Crystal record: MgZnCd2TeSe3 (Cm)

MgZnCd2TeSe3 was built from MgCdTe2 (Cm) by replacing 50% of the Mg by Zn in an ordered pattern, then replacing 75% of the Te by Se in an ordered pattern.

How was it computed?
Structure relaxed by r2SCAN in a DFT program. Also run on that structure: the hybrid HSE06. Relaxed separately: PBEsol.

Computing times, on virtual CPUs of a shared AMD EPYC server
Method | k-points | One run
r2SCAN | 6×6×4 | 1.9 min on 1 CPU
PBEsol | 6×6×4 | 78 s on 1 CPU
HSE06 | 4×4×2 | 79 s on 2 CPUs
One run is the wall time to compute the 8-atom cell from scratch, at fixed geometry with those k-points, plus any analysis of its bands, orbitals and charges, which differs between methods.

Spin-orbit coupling is left out of the properties listed below, though the crystal holds Te.

What does the calculation predict?
Band gap (eV): r2SCAN gives 1.22, HSE06 gives 1.66, PBEsol gives 0.64
Formation energy (eV/atom): r2SCAN gives −0.851, PBEsol gives −0.651
Volume per atom (Å³): r2SCAN gives 28.19, PBEsol gives 27.61
Bulk modulus (GPa): PBEsol gives 49
Harmonic-mean electron mass (m_e): r2SCAN gives 0.130, PBEsol gives 0.087

In r2SCAN the gap is direct; the valence edge is mainly Te p and Se p; the conduction edge is mainly Cd s, Zn s and Se s.

What is known of its stability?
At 0 K, r2SCAN finds no imaginary vibration at the zone centre. Its r2SCAN energy of mixing from MgZnCd2Te4 and MgZnCd2Se4 in the Cm structure is +31 meV/atom.

Where are the atoms?
{"space_group": "Cm (No. 8)", "abc_angstrom": [14.357, 4.288, 7.434], "angles": [90, 99.79, 90], "sites": [["Zn", "2a", 0.0099, 0, 0.0019], ["Mg", "2a", 0.2449, 0, 0.7377], ["Cd", "2a", 0.498, 0, 0.5004], ["Cd", "2a", 0.7454, 0, 0.2529], ["Se", "2a", 0.0636, 0, 0.7001], ["Se", "2a", 0.3101, 0, 0.4417], ["Se", "2a", 0.5579, 0, 0.1745], ["Te", "2a", 0.8238, 0, 0.9357]]}